Relaxed structures: GeSi3O8

A uniaxial stress strained GeSi3O8 along [100]. Positive strain is tensile. The atoms and the rest of the lattice relaxed, so that the only stress is the imposed one.

GeSi3O8 (P-4), +1% uniaxial strain along [100], relaxed in PBEsol (VASP):
{"group": "P2", "cell": {"a": 4.992, "b": 7.407, "c": 5.02, "beta": 90.01}, "sites": [["Ge", "1a", 0, 0.5004, 0], ["O", "2e", 0.1187, 0.634, 0.2585], ["O", "2e", 0.2492, 0.8792, 0.6038], ["O", "2e", 0.2583, 0.3659, 0.8812], ["O", "2e", 0.3962, 0.1209, 0.2492], ["Si", "1b", 0, 0.7567, 0.5], ["Si", "1c", 0.5, 0.2426, 0], ["Si", "1d", 0.5, 0.0004, 0.5]]}

GeSi3O8 (P-4), +2% uniaxial strain along [100], relaxed in PBEsol (VASP):
{"group": "P2", "cell": {"a": 5.015, "b": 7.382, "c": 5.069, "beta": 90.02}, "sites": [["Ge", "1a", 0, 0.5009, 0], ["O", "2e", 0.1148, 0.6339, 0.2586], ["O", "2e", 0.2492, 0.8792, 0.6], ["O", "2e", 0.2582, 0.3659, 0.8851], ["O", "2e", 0.4001, 0.1208, 0.2492], ["Si", "1b", 0, 0.7564, 0.5], ["Si", "1c", 0.5, 0.2422, 0], ["Si", "1d", 0.5, 0.0009, 0.5]]}

GeSi3O8 (P-4), +3% uniaxial strain along [100], relaxed in PBEsol (VASP):
{"group": "P2", "cell": {"a": 5.037, "b": 7.357, "c": 5.119, "beta": 90.03}, "sites": [["Ge", "1a", 0, 0.5013, 0], ["O", "2e", 0.1107, 0.6337, 0.2588], ["O", "2e", 0.2493, 0.8793, 0.5961], ["O", "2e", 0.2581, 0.3659, 0.889], ["O", "2e", 0.4041, 0.1208, 0.2491], ["Si", "1b", 0, 0.7561, 0.5], ["Si", "1c", 0.5, 0.2417, 0], ["Si", "1d", 0.5, 0.0013, 0.5]]}

GeSi3O8 (P-4), +3% uniaxial strain along [100], other dimensions held, relaxed in PBEsol (VASP):
{"group": "P2", "cell": {"a": 4.97, "b": 7.433, "c": 5.119, "beta": 90.0}, "sites": [["Ge", "1a", 0, 0.5023, 0], ["O", "2e", 0.1122, 0.6338, 0.2588], ["O", "2e", 0.2493, 0.8793, 0.5977], ["O", "2e", 0.2576, 0.3656, 0.8872], ["O", "2e", 0.4028, 0.1209, 0.2492], ["Si", "1b", 0, 0.7553, 0.5], ["Si", "1c", 0.5, 0.241, 0], ["Si", "1d", 0.5, 0.0023, 0.5]]}
